Relaxed structures: CuSe

Sheets with different numbers of (001) layers were taken from layered CuSe, stacked as in the bulk. Each sheet stands free in vacuum, and its atoms and in-plane lattice relaxed.

CuSe (P4/nmm), relaxed in PBE+D3(BJ) (Quantum ESPRESSO):
{"group": "P4/nmm", "origin": 2, "cell": {"a": 3.702, "c": 5.225}, "sites": [["Cu", "2a", 0.25, 0.75, 0], ["Se", "2c", 0.25, 0.25, 0.2994]]}

A sheet of CuSe (P4/nmm), 1 layer, unstable to distortion according to a learned potential, relaxed in PBE+D3(BJ) (Quantum ESPRESSO):
4
Lattice="3.6082 0 0 0 3.6082 0 0 0 16.1311" pbc="T T F"
Se 1.804 0 6.429
Cu 0 0 8.066
Cu 1.804 1.804 8.066
Se 0 1.804 9.703

A sheet of CuSe (P4/nmm), 2 layers, relaxed in PBE+D3(BJ) (Quantum ESPRESSO):
8
Lattice="3.6604 0 0 0 3.6604 0 0 0 21.3682" pbc="T T F"
Se 1.83 0 6.41
Cu 0 0 7.998
Cu 1.83 1.83 7.998
Se 0 1.83 9.605
Se 1.83 0 11.763
Cu 0 0 13.37
Cu 1.83 1.83 13.37
Se 0 1.83 14.958

A sheet of CuSe (P4/nmm), 3 layers, relaxed in PBE+D3(BJ) (Quantum ESPRESSO):
12
Lattice="3.6818 0 0 0 3.6818 0 0 0 26.6054" pbc="T T F"
Se 1.841 0 6.453
Cu 0 0 8.027
Cu 1.841 1.841 8.027
Se 0 1.841 9.626
Se 1.841 0 11.726
Cu 0 0 13.303
Cu 1.841 1.841 13.303
Se 0 1.841 14.88
Se 1.841 0 16.98
Cu 0 0 18.579
Cu 1.841 1.841 18.579
Se 0 1.841 20.153
